Relaxed structures: Y3Zn2Al3

Films of Y3Zn2Al3 were cut with (010) or (110) faces. Each has the bulk's composition, and bare surfaces. Indices refer to the conventional cell of the ordered crystal (Cmcm). The in-plane lattice was held at the bulk's, and all atoms relaxed.

Y3Zn2Al3 (Cmcm), relaxed in PBEsol:
{"group": "Cmcm", "cell": {"a": 4.386, "b": 10.487, "c": 14.578}, "sites": [["Al", "4c", 0, 0.1571, 0.25], ["Al", "8f", 0, 0.1167, 0.5384], ["Y", "4c", 0, 0.1363, 0.75], ["Y", "8f", 0, 0.4111, 0.6104], ["Zn", "8f", 0, 0.294, 0.1011]]}

Y3Zn2Al3 (Cmcm), relaxed in r2SCAN+D3(BJ)-ATM:
{"group": "Cmcm", "cell": {"a": 4.405, "b": 10.543, "c": 14.657}, "sites": [["Al", "4c", 0, 0.1588, 0.25], ["Al", "8f", 0, 0.1158, 0.5387], ["Y", "4c", 0, 0.1351, 0.75], ["Y", "8f", 0, 0.4098, 0.6098], ["Zn", "8f", 0, 0.2945, 0.1007]]}

The (010) surface of Y3Zn2Al3 (Cmcm), 10.5 Å film, relaxed in r2SCAN:
32
Lattice="14.7197 0 0 0 4.4235 0 0 0 21.6217" pbc="T T F"
Y 8.936 2.212 6.628
Y 13.143 2.212 6.628
Al 0.514 0 6.896
Al 6.846 0 6.896
Y 3.68 0 6.95
Al 11.04 0 7.19
Zn 1.51 2.212 7.629
Zn 5.849 2.212 7.629
Zn 8.9 0 8.708
Zn 13.18 0 8.708
Al 3.68 2.212 9.048
Y 11.04 2.212 9.429
Al 7.912 2.212 9.602
Al 14.167 2.212 9.602
Y 1.662 0 9.847
Y 5.698 0 9.847
Y 9.022 0 11.775
Y 13.057 0 11.775
Al 0.552 2.212 12.02
Al 6.808 2.212 12.02
Y 3.68 2.212 12.193
Al 11.04 2.212 12.573
Zn 1.54 0 12.914
Zn 5.82 0 12.914
Zn 8.87 2.212 13.992
Zn 13.209 2.212 13.992
Al 3.68 0 14.432
Al 7.874 0 14.726
Y 11.04 0 14.671
Al 14.206 0 14.726
Y 1.577 2.212 14.994
Y 5.783 2.212 14.994

The (010) surface of Y3Zn2Al3 (Cmcm), 10.5 Å film, relaxed in PBEsol:
32
Lattice="14.5777 0 0 0 4.3858 0 0 0 21.6217" pbc="T T F"
Y 8.85 2.193 6.666
Y 13.016 2.193 6.666
Al 0.509 0 6.943
Al 6.779 0 6.943
Y 3.644 0 6.995
Al 10.933 0 7.197
Zn 1.507 2.193 7.667
Zn 5.782 2.193 7.667
Zn 8.822 0 8.716
Zn 13.044 0 8.716
Al 3.644 2.193 9.094
Y 10.933 2.193 9.426
Al 7.833 2.193 9.605
Al 14.033 2.193 9.605
Y 1.654 0 9.878
Y 5.634 0 9.878
Y 8.943 0 11.744
Y 12.923 0 11.744
Al 0.545 2.193 12.016
Al 6.744 2.193 12.016
Y 3.644 2.193 12.196
Al 10.933 2.193 12.528
Zn 1.533 0 12.905
Zn 5.755 0 12.905
Zn 8.796 2.193 13.955
Zn 13.07 2.193 13.955
Al 3.644 0 14.425
Y 10.933 0 14.626
Al 7.798 0 14.679
Al 14.068 0 14.679
Y 1.561 2.193 14.956
Y 5.728 2.193 14.956

The (010) surface of Y3Zn2Al3 (Cmcm), 10.5 Å film, relaxed in r2SCAN+D3(BJ)-ATM:
32
Lattice="14.6569 0 0 0 4.4049 0 0 0 21.6217" pbc="T T F"
Y 8.901 2.202 6.626
Y 13.084 2.202 6.626
Al 0.511 0 6.909
Al 6.818 0 6.909
Y 3.664 0 6.955
Al 10.993 0 7.197
Zn 1.505 2.202 7.644
Zn 5.824 2.202 7.644
Zn 8.864 0 8.713
Zn 13.122 0 8.713
Al 3.664 2.202 9.058
Y 10.993 2.202 9.434
Al 7.877 2.202 9.602
Al 14.109 2.202 9.602
Y 1.658 0 9.856
Y 5.671 0 9.856
Y 8.986 0 11.765
Y 12.999 0 11.765
Al 0.548 2.202 12.02
Al 6.78 2.202 12.02
Y 3.664 2.202 12.188
Al 10.993 2.202 12.564
Zn 1.535 0 12.909
Zn 5.793 0 12.909
Zn 8.833 2.202 13.978
Zn 13.152 2.202 13.978
Al 3.664 0 14.425
Al 7.839 0 14.712
Y 10.993 0 14.667
Al 14.146 0 14.712
Y 1.572 2.202 14.995
Y 5.756 2.202 14.995

The (110) surface of Y3Zn2Al3 (Cmcm), 8.1 Å film, relaxed in r2SCAN:
32
Lattice="14.7197 0 0 0 5.7367 0 0 0 20.3734" pbc="T T F"
Y 8.82 5.613 6.69
Y 13.26 5.613 6.69
Zn 1.395 4.474 7.132
Zn 5.965 4.474 7.132
Al 7.969 2.759 7.485
Al 14.11 2.759 7.485
Y 11.04 2.925 7.645
Al 3.68 3.437 7.627
Y 3.68 0.511 8.574
Al 0.587 0.653 8.637
Al 6.773 0.653 8.637
Al 11.04 0.068 8.775
Zn 8.838 4.484 9.349
Zn 13.242 4.484 9.349
Y 1.604 3.481 9.89
Y 5.756 3.481 9.89
Y 8.964 1.644 10.483
Y 13.115 1.644 10.483
Zn 1.478 0.641 11.024
Zn 5.882 0.641 11.024
Al 3.68 5.057 11.599
Al 7.947 4.473 11.736
Al 14.133 4.473 11.736
Y 11.04 4.614 11.799
Al 11.04 1.689 12.746
Y 3.68 2.2 12.728
Al 0.609 2.366 12.889
Al 6.75 2.366 12.889
Zn 8.754 0.651 13.242
Zn 13.325 0.651 13.242
Y 1.46 5.249 13.683
Y 5.9 5.249 13.683

The (110) surface of Y3Zn2Al3 (Cmcm), 8.1 Å film, relaxed in PBEsol:
32
Lattice="14.5777 0 0 0 5.6835 0 0 0 20.3734" pbc="T T F"
Y 8.759 5.559 6.703
Y 13.108 5.559 6.703
Zn 1.379 4.438 7.138
Zn 5.91 4.438 7.138
Al 7.899 2.732 7.506
Al 13.967 2.732 7.506
Al 3.644 3.384 7.633
Y 10.933 2.911 7.673
Y 3.644 0.493 8.618
Al 0.57 0.631 8.66
Al 6.718 0.631 8.66
Al 10.933 0.094 8.792
Zn 8.756 4.45 9.349
Zn 13.111 4.45 9.349
Y 1.595 3.43 9.882
Y 5.693 3.43 9.882
Y 8.884 1.648 10.492
Y 12.982 1.648 10.492
Zn 1.467 0.628 11.024
Zn 5.822 0.628 11.024
Al 3.644 4.983 11.581
Al 7.859 4.446 11.713
Al 14.007 4.446 11.713
Y 10.933 4.585 11.756
Al 10.933 1.694 12.74
Y 3.644 2.167 12.7
Al 0.61 2.346 12.867
Al 6.678 2.346 12.867
Zn 8.668 0.64 13.235
Zn 13.198 0.64 13.235
Y 1.47 5.202 13.67
Y 5.819 5.202 13.67

The (110) surface of Y3Zn2Al3 (Cmcm), 8.1 Å film, relaxed in r2SCAN+D3(BJ)-ATM:
32
Lattice="14.6569 0 0 0 5.713 0 0 0 20.3734" pbc="T T F"
Y 8.792 5.589 6.687
Y 13.193 5.589 6.687
Zn 1.389 4.46 7.132
Zn 5.94 4.46 7.132
Al 7.931 2.746 7.493
Al 14.054 2.746 7.493
Y 10.993 2.912 7.647
Al 3.664 3.425 7.616
Y 3.664 0.514 8.575
Al 0.576 0.641 8.646
Al 6.752 0.641 8.646
Al 10.993 0.066 8.787
Zn 8.799 4.466 9.351
Zn 13.186 4.466 9.351
Y 1.604 3.461 9.886
Y 5.724 3.461 9.886
Y 8.932 1.643 10.487
Y 13.053 1.643 10.487
Zn 1.471 0.638 11.023
Zn 5.858 0.638 11.023
Al 3.664 5.038 11.586
Al 7.905 4.463 11.727
Al 14.081 4.463 11.727
Y 10.993 4.59 11.799
Y 3.664 2.192 12.726
Al 10.993 1.679 12.757
Al 0.603 2.358 12.88
Al 6.726 2.358 12.88
Zn 8.717 0.644 13.242
Zn 13.268 0.644 13.242
Y 1.464 5.228 13.687
Y 5.865 5.228 13.687
